Relaxed structures: C10H16N2O3S4

In C10H16N2O3S4, every S atom was replaced by Se or Te. Each began in the structure of C10H16N2O3S4, and the atoms and the lattice relaxed within its symmetry.

C10H16N2O3S4 (C2/c), relaxed in r2SCAN+D3(BJ) (our DFT code) (doubtful: two programs disagree under rVV10):
{"group": "C2/c", "cell": {"a": 25.022, "b": 3.984, "c": 14.799, "beta": 104.25}, "sites": [["C", "8f", 0.0713, 0.0175, 0.5002], ["C", "8f", 0.11, 0.1298, 0.5872], ["C", "8f", 0.1248, 0.3782, 0.7357], ["C", "8f", 0.1655, 0.0935, 0.6151], ["C", "8f", 0.2039, 0.0523, 0.0632], ["H", "8f", 0.0182, 0.2161, 0.677], ["H", "8f", 0.0321, 0.1804, 0.2735], ["H", "8f", 0.0424, 0.1655, 0.0158], ["H", "8f", 0.047, 0.2262, 0.4637], ["H", "8f", 0.0935, 0.0998, 0.9539], ["H", "8f", 0.1833, 0.0799, 0.9896], ["H", "8f", 0.2188, 0.2989, 0.0903], ["H", "8f", 0.2401, 0.1073, 0.569], ["N", "8f", 0.089, 0.2871, 0.6553], ["O", "4e", 0, 0.0315, 0.25], ["O", "8f", 0.0344, 0.3704, 0.6368], ["S", "8f", 0.1111, 0.4276, 0.3275], ["S", "8f", 0.1894, 0.2506, 0.7278]]}

C10H16N2O3S4 (C2/c), relaxed in rVV10 (our DFT code) (doubtful: two programs disagree under rVV10):
{"group": "C2/c", "cell": {"a": 25.122, "b": 3.977, "c": 14.83, "beta": 104.76}, "sites": [["C", "8f", 0.0713, 0.0167, 0.4987], ["C", "8f", 0.1105, 0.1296, 0.5865], ["C", "8f", 0.126, 0.3799, 0.7363], ["C", "8f", 0.1662, 0.0922, 0.6146], ["C", "8f", 0.2045, 0.0539, 0.0623], ["H", "8f", 0.0182, 0.2167, 0.6761], ["H", "8f", 0.0326, 0.1836, 0.274], ["H", "8f", 0.0424, 0.1686, 0.014], ["H", "8f", 0.0467, 0.2273, 0.462], ["H", "8f", 0.0934, 0.1011, 0.9521], ["H", "8f", 0.1829, 0.0916, 0.9887], ["H", "8f", 0.221, 0.2979, 0.0913], ["H", "8f", 0.2399, 0.1125, 0.5656], ["N", "8f", 0.0898, 0.2886, 0.6551], ["O", "4e", 0, 0.033, 0.25], ["O", "8f", 0.0344, 0.3746, 0.6359], ["S", "8f", 0.113, 0.4239, 0.329], ["S", "8f", 0.191, 0.2498, 0.7287]]}

C10H16N2O3S4 (C2/c), relaxed in r2SCAN+rVV10 (our DFT code):
{"group": "C2/c", "cell": {"a": 24.998, "b": 3.952, "c": 14.782, "beta": 104.5}, "sites": [["C", "8f", 0.0711, 0.0167, 0.5], ["C", "8f", 0.11, 0.1301, 0.5874], ["C", "8f", 0.125, 0.3793, 0.7362], ["C", "8f", 0.1656, 0.0928, 0.6155], ["C", "8f", 0.204, 0.053, 0.0634], ["H", "8f", 0.0181, 0.2187, 0.6769], ["H", "8f", 0.0323, 0.1789, 0.2738], ["H", "8f", 0.0421, 0.1678, 0.0157], ["H", "8f", 0.0466, 0.2274, 0.4633], ["H", "8f", 0.0933, 0.102, 0.9538], ["H", "8f", 0.1834, 0.0755, 0.9893], ["H", "8f", 0.2185, 0.304, 0.0895], ["H", "8f", 0.2406, 0.1063, 0.5704], ["N", "8f", 0.0891, 0.2885, 0.6554], ["O", "4e", 0, 0.0288, 0.25], ["O", "8f", 0.0344, 0.3738, 0.6366], ["S", "8f", 0.1114, 0.4252, 0.3282], ["S", "8f", 0.1897, 0.2501, 0.7287]]}

C10H16N2O3S4 (C2/c), relaxed in SCAN+rVV10 (VASP):
{"group": "C2/c", "cell": {"a": 24.981, "b": 3.915, "c": 14.657, "beta": 104.71}, "sites": [["C", "8f", 0.0699, 0.0139, 0.4983], ["C", "8f", 0.109, 0.1315, 0.5859], ["C", "8f", 0.1246, 0.3859, 0.7357], ["C", "8f", 0.1648, 0.0974, 0.6141], ["C", "8f", 0.2031, 0.0483, 0.0614], ["H", "8f", 0.0171, 0.2171, 0.6771], ["H", "8f", 0.0328, 0.1791, 0.2738], ["H", "8f", 0.0413, 0.1732, 0.0148], ["H", "8f", 0.0451, 0.2248, 0.4609], ["H", "8f", 0.0921, 0.1066, 0.9518], ["H", "8f", 0.1821, 0.0756, 0.9868], ["H", "8f", 0.2185, 0.2992, 0.0886], ["H", "8f", 0.2393, 0.1161, 0.5674], ["N", "8f", 0.0884, 0.2911, 0.6547], ["O", "4e", 0, 0.0284, 0.25], ["O", "8f", 0.0332, 0.3752, 0.6361], ["S", "8f", 0.1113, 0.4169, 0.328], ["S", "8f", 0.189, 0.259, 0.7276]]}

C10H16N2O3S4 (C2/c), relaxed in HSE06+D3(BJ) (our DFT code):
{"group": "C2/c", "cell": {"a": 25.03, "b": 4.046, "c": 14.789, "beta": 103.87}, "sites": [["C", "8f", 0.072, 0.0187, 0.501], ["C", "8f", 0.1104, 0.1285, 0.5878], ["C", "8f", 0.1253, 0.376, 0.7348], ["C", "8f", 0.1656, 0.0938, 0.6149], ["C", "8f", 0.2039, 0.0519, 0.0631], ["H", "8f", 0.0193, 0.2089, 0.6777], ["H", "8f", 0.0319, 0.1849, 0.2735], ["H", "8f", 0.0429, 0.1607, 0.0164], ["H", "8f", 0.0482, 0.2253, 0.4647], ["H", "8f", 0.0943, 0.0972, 0.9547], ["H", "8f", 0.1828, 0.0929, 0.9905], ["H", "8f", 0.2202, 0.288, 0.0929], ["H", "8f", 0.239, 0.1103, 0.5651], ["N", "8f", 0.0896, 0.2849, 0.6556], ["O", "4e", 0, 0.0395, 0.25], ["O", "8f", 0.0356, 0.3627, 0.6385], ["S", "8f", 0.1119, 0.4298, 0.3265], ["S", "8f", 0.1895, 0.2521, 0.7264]]}

C10H16N2O3Se4 (C2/c), relaxed in rVV10 (our DFT code):
{"group": "C2/c", "cell": {"a": 26.034, "b": 4.093, "c": 15.131, "beta": 105.27}, "sites": [["C", "8f", 0.0693, 0.0247, 0.5074], ["C", "8f", 0.1092, 0.1285, 0.5928], ["C", "8f", 0.1241, 0.3741, 0.7415], ["C", "8f", 0.1627, 0.0764, 0.6166], ["C", "8f", 0.1966, 0.0741, 0.0617], ["H", "8f", 0.0202, 0.2342, 0.6792], ["H", "8f", 0.0309, 0.1537, 0.277], ["H", "8f", 0.041, 0.1488, 0.0239], ["H", "8f", 0.0461, 0.2329, 0.4718], ["H", "8f", 0.0889, 0.0975, 0.9607], ["H", "8f", 0.1733, 0.1213, 0.991], ["H", "8f", 0.2137, 0.3081, 0.0912], ["H", "8f", 0.23, 0.0871, 0.5589], ["N", "8f", 0.0903, 0.2893, 0.6608], ["O", "4e", 0, 0.0057, 0.25], ["O", "8f", 0.0367, 0.3799, 0.6394], ["Se", "8f", 0.1096, 0.416, 0.3401], ["Se", "8f", 0.1928, 0.2285, 0.7395]]}

C10H16N2O3Se4 (C2/c), relaxed in SCAN+rVV10 (VASP):
{"group": "C2/c", "cell": {"a": 25.758, "b": 4.028, "c": 15.006, "beta": 104.9}, "sites": [["C", "8f", 0.0692, 0.0279, 0.5073], ["C", "8f", 0.1091, 0.1326, 0.5924], ["C", "8f", 0.1234, 0.3767, 0.741], ["C", "8f", 0.1628, 0.0841, 0.6161], ["C", "8f", 0.1972, 0.0647, 0.0609], ["H", "8f", 0.0196, 0.2291, 0.6807], ["H", "8f", 0.0311, 0.1552, 0.277], ["H", "8f", 0.0409, 0.1483, 0.0243], ["H", "8f", 0.0459, 0.2384, 0.4721], ["H", "8f", 0.0891, 0.0944, 0.9603], ["H", "8f", 0.1744, 0.1008, 0.9894], ["H", "8f", 0.213, 0.3063, 0.0885], ["H", "8f", 0.2317, 0.095, 0.5612], ["N", "8f", 0.0897, 0.2903, 0.6607], ["O", "4e", 0, 0.0072, 0.25], ["O", "8f", 0.036, 0.3763, 0.6403], ["Se", "8f", 0.1083, 0.4157, 0.3394], ["Se", "8f", 0.1919, 0.2367, 0.7382]]}

C10H16N2O3Se4 (C2/c), relaxed in HSE06+D3(BJ) (our DFT code):
{"group": "C2/c", "cell": {"a": 25.949, "b": 4.119, "c": 15.091, "beta": 104.76}, "sites": [["C", "8f", 0.07, 0.0291, 0.5098], ["C", "8f", 0.1093, 0.128, 0.5948], ["C", "8f", 0.1239, 0.3672, 0.7417], ["C", "8f", 0.1624, 0.0802, 0.618], ["C", "8f", 0.1963, 0.0663, 0.063], ["H", "8f", 0.0215, 0.219, 0.6816], ["H", "8f", 0.0303, 0.1652, 0.277], ["H", "8f", 0.0416, 0.1426, 0.0256], ["H", "8f", 0.0474, 0.2367, 0.4754], ["H", "8f", 0.0897, 0.0887, 0.963], ["H", "8f", 0.1735, 0.1086, 0.9926], ["H", "8f", 0.2128, 0.2988, 0.0915], ["H", "8f", 0.2298, 0.0921, 0.5612], ["N", "8f", 0.0903, 0.283, 0.6626], ["O", "4e", 0, 0.0215, 0.25], ["O", "8f", 0.0379, 0.3653, 0.6434], ["Se", "8f", 0.1094, 0.4273, 0.3391], ["Se", "8f", 0.1915, 0.2313, 0.738]]}

C10H16N2O3Te4 (C2/c), relaxed in rVV10 (our DFT code):
{"group": "C2/c", "cell": {"a": 26.82, "b": 4.308, "c": 16.073, "beta": 104.36}, "sites": [["C", "8f", 0.0682, 0.0624, 0.5357], ["C", "8f", 0.109, 0.1374, 0.6151], ["C", "8f", 0.1231, 0.3611, 0.7581], ["C", "8f", 0.1593, 0.0519, 0.6334], ["C", "8f", 0.1865, 0.113, 0.0754], ["H", "8f", 0.0224, 0.2744, 0.6895], ["H", "8f", 0.0282, 0.1132, 0.2814], ["H", "8f", 0.0382, 0.0796, 0.0528], ["H", "8f", 0.0495, 0.2729, 0.5036], ["H", "8f", 0.0841, 0.0712, 0.9903], ["H", "8f", 0.1631, 0.1179, 0.0088], ["H", "8f", 0.1951, 0.3559, 0.0954], ["H", "8f", 0.2231, 0.0011, 0.575], ["N", "8f", 0.0924, 0.3014, 0.6802], ["O", "4e", 0, 0.0275, 0.75], ["O", "8f", 0.0418, 0.4164, 0.6579], ["Te", "8f", 0.105, 0.4148, 0.3606], ["Te", "8f", 0.1959, 0.1711, 0.7624]]}

C10H16N2O3Te4 (C2/c), relaxed in r2SCAN+rVV10 (our DFT code):
{"group": "C2/c", "cell": {"a": 26.669, "b": 4.287, "c": 16.153, "beta": 103.76}, "sites": [["C", "8f", 0.0678, 0.0748, 0.541], ["C", "8f", 0.1085, 0.1437, 0.6194], ["C", "8f", 0.1226, 0.3613, 0.7608], ["C", "8f", 0.1587, 0.0568, 0.6369], ["C", "8f", 0.1859, 0.1052, 0.0787], ["H", "8f", 0.0225, 0.2745, 0.6928], ["H", "8f", 0.0277, 0.1168, 0.2814], ["H", "8f", 0.0374, 0.064, 0.0579], ["H", "8f", 0.05, 0.2881, 0.5104], ["H", "8f", 0.0837, 0.0584, 0.9957], ["H", "8f", 0.1622, 0.1125, 0.0135], ["H", "8f", 0.1955, 0.3463, 0.0987], ["H", "8f", 0.222, 0.0137, 0.5771], ["N", "8f", 0.0919, 0.3045, 0.6841], ["O", "4e", 0, 0.0223, 0.75], ["O", "8f", 0.0423, 0.4198, 0.6635], ["Te", "8f", 0.1039, 0.4203, 0.3617], ["Te", "8f", 0.1945, 0.1752, 0.7627]]}

C10H16N2O3Te4 (C2/c), relaxed in SCAN+rVV10 (VASP):
{"group": "C2/c", "cell": {"a": 26.486, "b": 4.263, "c": 16.019, "beta": 103.69}, "sites": [["C", "8f", 0.0685, 0.0684, 0.5391], ["C", "8f", 0.1093, 0.1386, 0.618], ["C", "8f", 0.1231, 0.3601, 0.7601], ["C", "8f", 0.1598, 0.0523, 0.6358], ["C", "8f", 0.1872, 0.1106, 0.0772], ["H", "8f", 0.0222, 0.2692, 0.6924], ["H", "8f", 0.0281, 0.1179, 0.2817], ["H", "8f", 0.0379, 0.0718, 0.0564], ["H", "8f", 0.0504, 0.2827, 0.5083], ["H", "8f", 0.0845, 0.0659, 0.9935], ["H", "8f", 0.1636, 0.1138, 0.0114], ["H", "8f", 0.196, 0.3548, 0.0967], ["H", "8f", 0.2239, 0.0059, 0.5766], ["N", "8f", 0.0925, 0.3006, 0.6831], ["O", "4e", 0, 0.0216, 0.75], ["O", "8f", 0.042, 0.4149, 0.6619], ["Te", "8f", 0.104, 0.4177, 0.3615], ["Te", "8f", 0.1957, 0.1712, 0.763]]}

C10H16N2O3Te4 (C2/c), relaxed in HSE06+D3(BJ) (our DFT code):
{"group": "C2/c", "cell": {"a": 26.594, "b": 4.282, "c": 16.005, "beta": 104.12}, "sites": [["C", "8f", 0.0694, 0.0661, 0.5369], ["C", "8f", 0.1098, 0.1351, 0.6166], ["C", "8f", 0.124, 0.3528, 0.7584], ["C", "8f", 0.1603, 0.0528, 0.6346], ["C", "8f", 0.1878, 0.1055, 0.0761], ["H", "8f", 0.0239, 0.2577, 0.6918], ["H", "8f", 0.0278, 0.1263, 0.2815], ["H", "8f", 0.0392, 0.0783, 0.0527], ["H", "8f", 0.051, 0.279, 0.5066], ["H", "8f", 0.0857, 0.0615, 0.991], ["H", "8f", 0.1641, 0.1134, 0.0101], ["H", "8f", 0.1977, 0.3463, 0.0961], ["H", "8f", 0.2238, 0.0158, 0.575], ["N", "8f", 0.093, 0.2931, 0.6818], ["O", "4e", 0, 0.0119, 0.75], ["O", "8f", 0.0433, 0.4, 0.6613], ["Te", "8f", 0.1062, 0.4251, 0.3599], ["Te", "8f", 0.1959, 0.1703, 0.7613]]}

C10H16N2O3Se4 (C2/c), held on the lattice of C10H16N2O3S4, relaxed in r2SCAN+D3(BJ) (our DFT code) (doubtful: two programs disagree under rVV10):
{"group": "C2/c", "cell": {"a": 25.025, "b": 3.98, "c": 14.833, "beta": 104.48}, "sites": [["C", "8f", 0.0697, 0.0237, 0.5047], ["C", "8f", 0.1102, 0.1276, 0.5909], ["C", "8f", 0.1244, 0.3713, 0.7409], ["C", "8f", 0.1651, 0.0687, 0.6158], ["C", "8f", 0.2006, 0.0827, 0.0598], ["H", "8f", 0.0183, 0.2436, 0.6781], ["H", "8f", 0.0318, 0.1475, 0.2764], ["H", "8f", 0.0407, 0.1557, 0.0217], ["H", "8f", 0.0457, 0.2359, 0.4695], ["H", "8f", 0.0904, 0.0989, 0.9574], ["H", "8f", 0.1788, 0.0888, 0.9863], ["H", "8f", 0.2125, 0.34, 0.0815], ["H", "8f", 0.2386, 0.0615, 0.5668], ["N", "8f", 0.0901, 0.2919, 0.6591], ["O", "4e", 0, 0.0028, 0.75], ["O", "8f", 0.0358, 0.3895, 0.6376], ["Se", "8f", 0.1093, 0.4171, 0.3401], ["Se", "8f", 0.1941, 0.2143, 0.7397]]}

C10H16N2O3Se4 (C2/c), held on the lattice of C10H16N2O3S4, relaxed in rVV10 (our DFT code) (doubtful: two programs disagree under rVV10):
{"group": "C2/c", "cell": {"a": 25.125, "b": 3.974, "c": 14.838, "beta": 104.79}, "sites": [["C", "8f", 0.0694, 0.0194, 0.5035], ["C", "8f", 0.1105, 0.1262, 0.5899], ["C", "8f", 0.1252, 0.3749, 0.7411], ["C", "8f", 0.1656, 0.0642, 0.6149], ["C", "8f", 0.2008, 0.09, 0.0586], ["H", "8f", 0.0181, 0.2497, 0.6767], ["H", "8f", 0.0322, 0.1449, 0.2768], ["H", "8f", 0.0405, 0.1606, 0.0211], ["H", "8f", 0.0452, 0.2325, 0.4675], ["H", "8f", 0.0898, 0.1068, 0.9559], ["H", "8f", 0.178, 0.1102, 0.985], ["H", "8f", 0.2146, 0.3446, 0.083], ["H", "8f", 0.238, 0.0621, 0.5623], ["N", "8f", 0.0907, 0.2954, 0.6584], ["O", "4e", 0, 0.0075, 0.75], ["O", "8f", 0.0358, 0.3978, 0.636], ["Se", "8f", 0.1108, 0.4085, 0.3418], ["Se", "8f", 0.1955, 0.2093, 0.7411]]}

C10H16N2O3Se4 (C2/c), held on the lattice of C10H16N2O3S4, relaxed in SCAN+rVV10 (VASP):
{"group": "C2/c", "cell": {"a": 24.73, "b": 3.911, "c": 14.787, "beta": 104.39}, "sites": [["C", "8f", 0.0703, 0.0227, 0.5051], ["C", "8f", 0.1113, 0.1287, 0.5912], ["C", "8f", 0.1248, 0.374, 0.7417], ["C", "8f", 0.1668, 0.0683, 0.6167], ["C", "8f", 0.2027, 0.0829, 0.0601], ["H", "8f", 0.0173, 0.246, 0.6783], ["H", "8f", 0.0325, 0.145, 0.2769], ["H", "8f", 0.0411, 0.1596, 0.0225], ["H", "8f", 0.046, 0.2386, 0.4696], ["H", "8f", 0.0913, 0.1036, 0.9576], ["H", "8f", 0.1809, 0.0815, 0.9861], ["H", "8f", 0.2141, 0.3477, 0.08], ["H", "8f", 0.2416, 0.0616, 0.5685], ["N", "8f", 0.0905, 0.2945, 0.6594], ["O", "4e", 0, 0.0076, 0.75], ["O", "8f", 0.0353, 0.3945, 0.6372], ["Se", "8f", 0.1094, 0.4114, 0.3414], ["Se", "8f", 0.1954, 0.2121, 0.7417]]}

C10H16N2O3Se4 (C2/c), held on the lattice of C10H16N2O3S4, relaxed in HSE06+D3(BJ) (our DFT code):
{"group": "C2/c", "cell": {"a": 25.054, "b": 4.04, "c": 14.828, "beta": 104.16}, "sites": [["C", "8f", 0.0704, 0.0249, 0.5059], ["C", "8f", 0.1107, 0.1262, 0.5917], ["C", "8f", 0.1251, 0.3692, 0.7405], ["C", "8f", 0.1653, 0.0692, 0.616], ["C", "8f", 0.2005, 0.0826, 0.06], ["H", "8f", 0.0195, 0.2357, 0.6789], ["H", "8f", 0.0314, 0.1528, 0.2765], ["H", "8f", 0.0412, 0.1502, 0.0226], ["H", "8f", 0.047, 0.2354, 0.4708], ["H", "8f", 0.0911, 0.0969, 0.9584], ["H", "8f", 0.1782, 0.1021, 0.9872], ["H", "8f", 0.2138, 0.3311, 0.0845], ["H", "8f", 0.2375, 0.0648, 0.5636], ["N", "8f", 0.0908, 0.2896, 0.6598], ["O", "4e", 0, 0.0061, 0.25], ["O", "8f", 0.0372, 0.3818, 0.6397], ["Se", "8f", 0.1104, 0.4185, 0.3395], ["Se", "8f", 0.1944, 0.2159, 0.7385]]}
